IrAuGe2 (Pmn21)

The starting structure is that of PtSi (Pnma), with Si replaced by Ge and Pt replaced by equal parts of Ir and Au in one ordered arrangement.

Method
We optimised the atoms and lattice with plane-wave PBE in Quantum ESPRESSO, keeping the symmetry. For comparison we relaxed it with the machine-learned potential PET-OMAD-S, SCAN (VASP) and PBEsol (VASP).

Computing times, on virtual CPUs of a shared server
Method | k-points | One run
PBE (Quantum ESPRESSO) | 10×6×6 | 1.8 min on 8 CPUs
PBEsol (VASP) | 10×6×6 | not given
SCAN (VASP) | 10×6×6 | not given
PET-OMAD-S | n/a | under 1 s on 1 CPU
One run is the wall time to compute the 8-atom cell from scratch, at fixed geometry with those k-points, plus any analysis of its bands, orbitals and charges, which differs between methods.

A machine-learned potential finds that this structure, once disturbed, distorts and gains at least 28 meV per atom. The density of states is a broadened average over interpolated bands, and can be 20% or more from the value at the Fermi level itself.

Properties
Method | Formation energy (eV/atom) | Volume per atom (Å³) | Bulk modulus (GPa) | Density of states at E_F (states/eV per atom)
PBE | −0.092 | 17.28 | n/a | 0.33
PET-OMAD-S | −0.142 | 16.47 | 149 | n/a
SCAN | −0.164 | 16.37 | n/a | 0.31
PBEsol | −0.139 | 16.62 | n/a | 0.32

It has no band gap in PBE.

Stability
At 0 K, PET-OMAD-S finds no imaginary vibration in a supercell of 64 atoms.

Structure
{"space_group": "Pmn21 (No. 31)", "abc_angstrom": [3.782, 5.862, 6.234], "angles": [90, 90, 90], "sites": [["Ge", "2a", 0, 0.9214, 0.4083], ["Ge", "2a", 0, 0.4499, 0.0884], ["Ir", "2a", 0, 0.2393, 0.6919], ["Au", "2a", 0, 0.7593, 0.8114]]}